Ca3Ag3As2P (P3)

This crystal was derived from CaAgAs (P-62m) by replacing 33.3% of the As by P in an ordered pattern, then rearranging the P and As atoms into a pattern of space group P3.

Method
We optimised the atoms and lattice with plane-wave PBEsol in VASP, keeping the symmetry. For comparison we relaxed it with the machine-learned potential PET-OMat-S+D3(BJ).

Computing times, on virtual CPUs of a shared server
Method | k-points | One run
PBEsol (VASP) | 3×3×2 | 3.4 min on 2 CPUs
HSEsol (VASP) | 2×2×1 | 5.7 min on 4 CPUs
PET-OMat-S+D3(BJ) | n/a | under 1 s on 1 CPU
One run is the wall time to compute the 18-atom cell from scratch, at fixed geometry with those k-points, plus any analysis of its bands, orbitals and charges, which differs between methods.

The formation energy's elemental references include orthorhombic P.

Properties
Property | PBEsol | PET-OMat-S+D3(BJ)
Formation energy (eV/atom) | −0.801 | −0.812
Volume per atom (Å³) | 20.15 | 20.18
Bulk modulus (GPa) | n/a | 70

It has no band gap in PBEsol.

Stability
At 0 K, PET-OMat-S+D3(BJ) finds no imaginary vibration at the zone centre. In PBEsol another ordering, of space group P-6, lies 2 meV/atom lower.

Structure
data_Ca3Ag3As2P
_symmetry_space_group_name_H-M 'P3'
_symmetry_Int_Tables_number 143
_cell_length_a 7.047
_cell_length_b 7.047
_cell_length_c 8.432
_cell_angle_alpha 90
_cell_angle_beta 90
_cell_angle_gamma 120
loop_
_atom_site_label
_atom_site_fract_x
_atom_site_fract_y
_atom_site_fract_z
Ca1 0.0016 0.5912 0.2519
Ca2 0.0018 0.5842 0.7478
P1 0 0 0.2528
As1 0 0 0.7474
P2 0.3333 0.6667 0.499
As2 0.3333 0.6667 0.0007
As3 0.6667 0.3333 0.4991
As4 0.6667 0.3333 0.0006
Ag1 0.2464 0.0008 0.0056
Ag2 0.0091 0.2561 0.4946